Relaxed structures: Sn2Ge5Se7

A uniaxial stress strained Sn2Ge5Se7 along [001]. Positive strain is tensile. Indices refer to the conventional cell of the ordered crystal (C2/m). On the cubic axes of the simpler crystal in which Ge and Sn aren't told apart, [001] is of the type <111>. The atoms and the rest of the lattice relaxed, so that the only stress is the imposed one.

Sn2Ge5Se7 (C2/m), -1% uniaxial strain along [001], relaxed in PBEsol (GPAW):
{"group": "C2/m", "cell": {"a": 17.488, "b": 4.021, "c": 9.797, "beta": 112.08}, "sites": [["Ge", "2c", 0, 0, 0.5], ["Ge", "4i", 0.1462, 0, 0.9292], ["Ge", "4i", 0.2122, 0.5, 0.6463], ["Se", "2a", 0, 0, 0], ["Se", "4i", 0.0749, 0.5, 0.7109], ["Se", "4i", 0.1481, 0, 0.4482], ["Se", "4i", 0.2158, 0.5, 0.1344], ["Sn", "4i", 0.0731, 0.5, 0.2206]]}

Sn2Ge5Se7 (C2/m), -2% uniaxial strain along [001], relaxed in PBEsol (GPAW):
{"group": "C2/m", "cell": {"a": 17.511, "b": 4.032, "c": 9.699, "beta": 111.77}, "sites": [["Ge", "2c", 0, 0, 0.5], ["Ge", "4i", 0.1458, 0, 0.9286], ["Ge", "4i", 0.213, 0.5, 0.6467], ["Se", "2a", 0, 0, 0], ["Se", "4i", 0.0751, 0.5, 0.7111], ["Se", "4i", 0.1484, 0, 0.4478], ["Se", "4i", 0.2157, 0.5, 0.1349], ["Sn", "4i", 0.0731, 0.5, 0.2207]]}

Sn2Ge5Se7 (C2/m), -3% uniaxial strain along [001], relaxed in PBEsol (GPAW):
{"group": "C2/m", "cell": {"a": 17.54, "b": 4.043, "c": 9.6, "beta": 111.45}, "sites": [["Ge", "2c", 0, 0, 0.5], ["Ge", "4i", 0.1455, 0, 0.928], ["Ge", "4i", 0.2138, 0.5, 0.6471], ["Se", "2a", 0, 0, 0], ["Se", "4i", 0.0752, 0.5, 0.7112], ["Se", "4i", 0.1486, 0, 0.4476], ["Se", "4i", 0.2157, 0.5, 0.1353], ["Sn", "4i", 0.0731, 0.5, 0.2209]]}

Sn2Ge5Se7 (C2/m), -3% uniaxial strain along [001], other dimensions held, relaxed in PBEsol (GPAW):
{"group": "C2/m", "cell": {"a": 17.393, "b": 4.01, "c": 9.6, "beta": 111.78}, "sites": [["Ge", "2c", 0, 0, 0.5], ["Ge", "4i", 0.1449, 0, 0.9276], ["Ge", "4i", 0.2145, 0.5, 0.6481], ["Se", "2a", 0, 0, 0], ["Se", "4i", 0.0752, 0.5, 0.7112], ["Se", "4i", 0.1487, 0, 0.4481], ["Se", "4i", 0.2156, 0.5, 0.135], ["Sn", "4i", 0.0733, 0.5, 0.2215]]}
